Relaxed structures: In4SnSb2Se

The Sn and Sb atoms of In4SnSb2Se were arranged in different patterns on the sites that they share. All patterns used one cell of 16 atoms with 6 of these sites, and the atoms and the lattice relaxed.

In4SnSb2Se (Fmm2), relaxed in r2SCAN (VASP):
{"group": "Fmm2", "cell": {"a": 9.169, "b": 9.173, "c": 13.028}, "sites": [["In", "8c", 0, 0.2494, 0.3776], ["In", "8d", 0.2492, 0, 0.6224], ["Sb", "8b", 0.25, 0.25, 0.25], ["Se", "4a", 0, 0, 0.5], ["Sn", "4a", 0, 0, 0]]}

In4SnSb2Se (Fmm2), relaxed in PBEsol (VASP):
{"group": "Fmm2", "cell": {"a": 9.122, "b": 9.132, "c": 12.931}, "sites": [["In", "8c", 0, 0.2487, 0.3778], ["In", "8d", 0.2484, 0, 0.6222], ["Sb", "8b", 0.25, 0.25, 0.25], ["Se", "4a", 0, 0, 0.4999], ["Sn", "4a", 0, 0, 0.0001]]}

In4SnSb2Se (C2), relaxed in r2SCAN (VASP):
{"group": "C2", "cell": {"a": 9.246, "b": 12.82, "c": 6.54, "beta": 134.97}, "sites": [["In", "4c", 0.2419, 0.3731, 0.4908], ["In", "4c", 0.2487, 0.627, 0.0071], ["Sb", "2a", 0, 0, 0], ["Sb", "2b", 0, 0.7499, 0.5], ["Se", "2a", 0, 0.4999, 0], ["Sn", "2b", 0, 0.2499, 0.5]]}

In4SnSb2Se (C2), relaxed in PBEsol (VASP):
{"group": "C2", "cell": {"a": 9.198, "b": 12.726, "c": 6.508, "beta": 134.96}, "sites": [["In", "4c", 0.2414, 0.3734, 0.4896], ["In", "4c", 0.2477, 0.6267, 0.0065], ["Sb", "2a", 0, 0.0001, 0], ["Sb", "2b", 0, 0.75, 0.5], ["Se", "2a", 0, 0.4999, 0], ["Sn", "2b", 0, 0.2498, 0.5]]}

In4SnSb2Se (Ama2), relaxed in PBEsol (VASP):
{"group": "Ama2", "cell": {"a": 9.192, "b": 9.208, "c": 12.737}, "sites": [["In", "4b", 0.25, 0.4882, 0.3767], ["In", "4b", 0.25, 0.4991, 0.876], ["In", "8c", 0.0052, 0.2388, 0.1234], ["Sb", "4a", 0, 0, 0.5058], ["Sb", "4b", 0.25, 0.2436, 0.7502], ["Se", "4b", 0.25, 0.2456, 0.2507], ["Sn", "4a", 0, 0, 0.9939]]}

In4SnSb2Se (Aem2), relaxed in PBEsol (VASP):
{"group": "Aem2", "cell": {"a": 9.225, "b": 9.182, "c": 12.728}, "sites": [["In", "4c", 0.0015, 0.25, 0.1236], ["In", "4c", 0.4917, 0.25, 0.1241], ["In", "8d", 0.2575, 0.0061, 0.3767], ["Sb", "4a", 0, 0, 0.4956], ["Sb", "4c", 0.2507, 0.25, 0.7501], ["Se", "4c", 0.2438, 0.25, 0.2493], ["Sn", "4b", 0.5, 0, 0.004]]}
